IrPd3 (P-3m1)

The starting structure is that of Pd (P6_3/mmc), with 1/4 of the Pd replaced by Ir in one ordered arrangement.

How was it computed?
VASP relaxed the cell in LDA, with PBE PAW potentials (Pd, Ir), a 450 eV cutoff, Gaussian smearing of 0.1 eV. A copy was also relaxed with the machine-learned potential PET-OMat-S.

Computing times, on virtual CPUs of a shared server
Method | k-points | One run
LDA (VASP) | 15×15×4 | 51 s on 1 CPU
PET-OMat-S | n/a | under 1 s on 1 CPU
One run is the wall time to compute the 4-atom cell from scratch, at fixed geometry with those k-points, plus any analysis of its bands, orbitals and charges, which differs between methods.

The density of states is a broadened average over interpolated bands, and can be 20% or more from the value at the Fermi level itself. The Fermi velocity is from interpolated bands, which at times puts it 10 to 20% too low.

Where are the atoms?
The crystal is trigonal (P-3m1). Its primitive cell in JSON:
{"lattice_angstrom": [[2.7118, 0.0, 0.0], [-1.3559, 2.3484, 0.0], [0.0, 0.0, 8.8815]], "species": ["Pd", "Pd", "Pd", "Ir"], "fractional": [[0.3333, 0.6667, 0.2465], [0.0, 0.0, 0.5], [0.6667, 0.3333, 0.7535], [0.0, 0.0, 0.0]]}

What does the calculation predict?
Formation energy (eV/atom): LDA gives 0.073, PET-OMat-S gives 0.064
Volume per atom (Å³): LDA gives 14.14, PET-OMat-S gives 15.04
Bulk modulus (GPa): PET-OMat-S gives 195
Density of states at E_F (states/eV per atom): LDA gives 1.65
Highest phonon at Γ (cm⁻¹): LDA gives 232, PET-OMat-S gives 205
Mean Fermi velocity (10⁵ m/s): LDA gives 2.5

It has no band gap in LDA, and the states at the Fermi level are mainly Pd d and Ir d.

What is known of its stability?
At 0 K, LDA finds no imaginary vibration at the zone centre. In LDA it is unstable against its elements.